Relaxed structures: Ga2TeS

In Ga2TeS, a fraction x of the S atoms was replaced by Se. Every composition used one cell of 8 atoms with 2 of these sites, and the atoms and the lattice relaxed.

Ga2TeS (P2/m), relaxed in rev-vdW-DF2 (VASP):
{"group": "P2/m", "cell": {"a": 6.621, "b": 3.898, "c": 8.271, "beta": 99.32}, "sites": [["Ga", "2m", 0.0193, 0, 0.1495], ["Ga", "2n", 0.4655, 0.5, 0.8504], ["S", "2m", 0.283, 0, 0.7344], ["Te", "2n", 0.2258, 0.5, 0.3222]]}

Ga2TeS (P2/m), relaxed in r2SCAN+D3(BJ) (VASP):
{"group": "P2/m", "cell": {"a": 6.57, "b": 3.862, "c": 8.308, "beta": 98.86}, "sites": [["Ga", "2m", 0.0173, 0, 0.1472], ["Ga", "2n", 0.4668, 0.5, 0.8527], ["S", "2m", 0.2862, 0, 0.7395], ["Te", "2n", 0.2225, 0.5, 0.3161]]}

Ga2TeS (P2/m), relaxed in LDA (GPAW):
{"group": "P2/m", "cell": {"a": 6.516, "b": 3.825, "c": 8.131, "beta": 101.34}, "sites": [["Ga", "2m", 0.027, 0, 0.1506], ["Ga", "2n", 0.4588, 0.5, 0.8491], ["S", "2m", 0.2703, 0, 0.7293], ["Te", "2n", 0.2406, 0.5, 0.3243]]}

Ga4Te2SeS (Pm), relaxed in rev-vdW-DF2 (VASP) (doubtful: two programs disagree under rev-vdW-DF2):
{"group": "Pm", "cell": {"a": 6.72, "b": 3.947, "c": 8.315, "beta": 99.3}, "sites": [["Ga", "1a", 0.0154, 0, 0.1499], ["Ga", "1a", 0.9724, 0, 0.8524], ["Ga", "1b", 0.4733, 0.5, 0.8551], ["Ga", "1b", 0.5402, 0.5, 0.1527], ["S", "1a", 0.7185, 0, 0.2691], ["Se", "1a", 0.2814, 0, 0.7246], ["Te", "1b", 0.2244, 0.5, 0.3154], ["Te", "1b", 0.7743, 0.5, 0.6807]]}

Ga4Te2SeS (Pm), relaxed in LDA (GPAW):
{"group": "Pm", "cell": {"a": 6.612, "b": 3.863, "c": 8.218, "beta": 102.9}, "sites": [["Ga", "1a", 0.0276, 0, 0.1509], ["Ga", "1a", 0.9611, 0, 0.8515], ["Ga", "1b", 0.4616, 0.5, 0.8535], ["Ga", "1b", 0.552, 0.5, 0.1538], ["S", "1a", 0.7407, 0, 0.2744], ["Se", "1a", 0.2581, 0, 0.7198], ["Te", "1b", 0.2501, 0.5, 0.3172], ["Te", "1b", 0.7488, 0.5, 0.6789]]}

Ga2TeSe (P2/m), relaxed in rev-vdW-DF2 (VASP):
{"group": "P2/m", "cell": {"a": 6.833, "b": 3.978, "c": 8.481, "beta": 103.68}, "sites": [["Ga", "2m", 0.037, 0, 0.1479], ["Ga", "2n", 0.4532, 0.5, 0.8516], ["Se", "2m", 0.2518, 0, 0.7193], ["Te", "2n", 0.2546, 0.5, 0.3121]]}

Ga2TeSe (P2/m), relaxed in r2SCAN+D3(BJ) (VASP):
{"group": "P2/m", "cell": {"a": 6.769, "b": 3.937, "c": 8.517, "beta": 103.43}, "sites": [["Ga", "2m", 0.0358, 0, 0.1457], ["Ga", "2n", 0.4539, 0.5, 0.8539], ["Se", "2m", 0.2539, 0, 0.725], ["Te", "2n", 0.253, 0.5, 0.3065]]}

Ga2TeSe (P2/m), relaxed in LDA (GPAW):
{"group": "P2/m", "cell": {"a": 6.703, "b": 3.899, "c": 8.281, "beta": 104.01}, "sites": [["Ga", "2m", 0.0385, 0, 0.1492], ["Ga", "2n", 0.4519, 0.5, 0.8503], ["Se", "2m", 0.2492, 0, 0.7153], ["Te", "2n", 0.2577, 0.5, 0.3149]]}

Ga2TeSe (P2/m), relaxed in SCAN+rVV10 (VASP):
{"group": "P2/m", "cell": {"a": 6.785, "b": 3.938, "c": 8.489, "beta": 103.98}, "sites": [["Ga", "2m", 0.0383, 0, 0.1468], ["Ga", "2n", 0.4499, 0.5, 0.853], ["Se", "2m", 0.2491, 0, 0.7224], ["Te", "2n", 0.2577, 0.5, 0.3077]]}
